Sr2SnBr8 (C2/m)

Sr2SnBr8 was built from Sr2SnF8 (C2/m) by replacing F by Br.

How was it computed?
The geometry is from r2SCAN (VASP, 520 eV cutoff) under symmetry constraints. Single-point runs followed with the hybrid HSE06 (VASP). Values from PBEsol (GPAW) follow a separate relaxation.

Computing times, on virtual CPUs of a shared Intel Xeon server
Method | k-points | One run
r2SCAN (VASP) | 4×4×5 | not given
PBEsol (GPAW) | 4×4×5 | 4.4 min on 4 CPUs
revTPSS (VASP) | 4×4×5 | not given
HLE17 (VASP) | 4×4×5 | not given
DD-r2SCANH (VASP) | 2×2×3 | not given
HSE06 (VASP) | 2×2×3 | not given
HSE06+BSE (VASP) | 3×3×4 | not given
One run is the wall time to compute the 11-atom cell from scratch, at fixed geometry with those k-points, plus any analysis of its bands, orbitals and charges, which differs between methods. One run of DD-r2SCANH (VASP) leaves out the run for its permittivity. Semilocal runs correct the energies, forces and stresses of HSE06 (VASP) for a coarse k-mesh, and a single run's time leaves them out. The time of a method with +BSE in its name includes its semilocal bands and screening, but not the run whose gap it borrows.

A machine-learned potential finds that this structure, once disturbed, distorts and gains at least 15 meV per atom. The formation energy's elemental references include the Br2 molecule. Optical values are for the mean permittivity over polarisations, from direct transitions, broadened by 0.1 eV or more, and lack excitons, local fields and phonons. They have a k-mesh of their own (6×6×8), which can leave them a few per cent off. For HSE06 they come from the transitions of r2SCAN, all moved by the difference between the direct gaps, which can jump by a few tenths of an eV where that gap changes its k-point or its bands. The onset of absorption is not the band gap. In tests on known crystals, it was typically 23% too low in PBEsol and 8% too low in r2SCAN, but 9% too high with the hybrid HSE06. The HSE06 k-mesh is coarse, which can put its gap about 0.05 eV off.

Where are the atoms?
The crystal is monoclinic (C2/m). Its primitive cell in fractional coordinates:
a, b, c = 8.108, 8.108, 6.257 Å; α, β, γ = 106.15°, 106.15°, 75.15°
Br 0.117 0.117 0.7479
Br 0.883 0.883 0.2521
Br 0.4056 0.4056 0.1867
Br 0.5944 0.5944 0.8133
Br 0.9566 0.3237 0.2659
Br 0.0434 0.6763 0.7341
Br 0.6763 0.0434 0.7341
Br 0.3237 0.9566 0.2659
Sr 0.3461 0.3461 0.6355
Sr 0.6539 0.6539 0.3645
Sn 0 0 0

What is known of its stability?
At 0 K, the machine-learned potential PET-MAD-S 1.6+D3(BJ) finds a vibration that is very soft or unstable.

What does the calculation predict?
Property | r2SCAN | HSE06 | PBEsol
Band gap (eV) | 1.38 | 2.02 | 0.89
Formation energy (eV/atom) | −1.722 | n/a | −1.559
Volume per atom (Å³) | 33.85 | n/a | 32.78
Onset of strong absorption (10 per μm), in eV | 3.15 | 3.67 | 2.67

In r2SCAN the valence edge is mainly Br p; the conduction edge is mainly Br p and Sn s. The hybrid DD-r2SCANH in the program VASP disagrees on the band gap, giving 2.85 eV. Excitons were added by the Bethe-Salpeter equation (HSE06+BSE, in VASP), on r2SCAN bands moved rigidly to the gap of HSE06. In tests, such excitons' binding energies lay 10 to 90% above those of published calculations. The ions are held still. In a polar crystal their screening weakens the real binding, at times severalfold if it is well under 1 eV. HSE06's gap is often 1 to 3 eV too narrow in a wide-gap crystal, and about 1 eV in a thin film, which puts the excitons too low by as much, and an index up to 15% too high. In HSE06+BSE, the lowest direct exciton's binding energy is 0.73 eV and the lowest bright exciton's energy is 1.32 eV. The binding energy counts from the smallest direct gap, and that exciton is dark or weak.